Crystal record: Sc2Nb2AuCu (Cm)

The starting structure is that of Zr2Au (I4/mmm), with Zr replaced by equal parts of Sc and Nb and half of the Au replaced by Cu in one ordered arrangement.

We optimised the atoms and lattice with plane-wave PBEsol in VASP, keeping the symmetry. For comparison we relaxed it with the machine-learned potential PET-OMAD-S.

Computing times, on virtual CPUs of a shared server
Method | k-points | One run
PBEsol (VASP) | 12×12×6 | 2.8 min on 6 CPUs
PET-OMAD-S | n/a | under 1 s on 1 CPU
One run is the wall time to compute the 6-atom cell from scratch, at fixed geometry with those k-points, plus any analysis of its bands, orbitals and charges, which differs between methods.

The density of states is a broadened average over interpolated bands, and can be 20% or more from the value at the Fermi level itself. The k-mesh alone can make changes of about 3% in the density of states, so its trend here is hardly resolved. A review of the runs doubts the density of states, as the average over energy may be far from the value at the Fermi level itself, and can even change the other way.

The crystal is monoclinic (Cm). Its primitive cell in extended XYZ format, in Å:
6
Lattice="0.7849 -2.9037 0 4.9794 2.9039 -0.0001 -1.4532 -0.3928 6.3548" pbc="T T T"
Sc 0.715 -1.365 5.115
Sc 1.786 -1.075 2.247
Cu 0.178 0.048 0.336
Nb 2.805 0.758 4.606
Nb 3.361 0.908 0.725
Au 4.815 -0.256 2.857

Formation energy (eV/atom): PBEsol gives −0.129, PET-OMAD-S gives −0.138
Volume per atom (Å³): PBEsol gives 17.73, PET-OMAD-S gives 17.76
Density of states at E_F (states/eV per atom): PBEsol gives 0.64

It has no band gap in PBEsol, and the states at the Fermi level are mainly Nb d and Sc d.

At 0 K, PET-OMAD-S finds it unstable against strain.